Tetragonal IrCo2 from first principles

The starting structure is that of Al2Cu (I4/mcm), with Cu replaced by Ir and Al replaced by Co.

How was it computed?
The geometry is from PBE (VASP, 450 eV cutoff) under symmetry constraints. Single-point runs followed with r2SCAN (VASP). Values from the machine-learned potential PET-OMat-S follow a separate relaxation.

Computing times, on virtual CPUs of a shared server
Method | k-points | One run
PBE (VASP) | 10×10×10 | 2.5 min on 6 CPUs
r2SCAN (VASP) | 10×10×10 | 5.7 min on 16 CPUs
PET-OMat-S | n/a | under 1 s on 1 CPU
One run is the wall time to compute the 6-atom cell from scratch, at fixed geometry with those k-points, plus any analysis of its bands, orbitals and charges, which differs between methods.

A machine-learned potential finds that this structure, once disturbed, distorts and gains at least 330 meV per atom. The density of states is a broadened average over interpolated bands, and can be 20% or more from the value at the Fermi level itself. The spins were started parallel, and another order may lie lower.

Where are the atoms?
The crystal is tetragonal (I4/mcm). Its primitive cell in fractional coordinates:
a, b, c = 4.75, 4.75, 4.75 Å; α, β, γ = 106.02°, 106.02°, 116.62°
Co 0.8602 0.6398 0.5
Co 0.6398 0.1398 0.7796
Co 0.3602 0.8602 0.2204
Co 0.1398 0.3602 0.5
Ir 0.25 0.25 0
Ir 0.75 0.75 0

What does the calculation predict?
Property | Method and value
Formation energy (eV/atom) | PBE gives 0.385, PET-OMat-S gives 0.373
Spin moment per atom (μB) | PBE gives 1.27, r2SCAN gives 1.54
Volume per atom (Å³) | PBE gives 13.58, PET-OMat-S gives 13.58
Density of states within 0.4 eV of E_F (states/eV per atom) | PBE gives 1.39, r2SCAN gives 0.99

It has no band gap in PBE, and the states at the Fermi level are mainly Co d and Ir d.

What is known of its stability?
At 0 K, PET-OMat-S finds it unstable, with imaginary vibration at the zone centre (down to 49i cm⁻¹). In PBE it is unstable against its elements.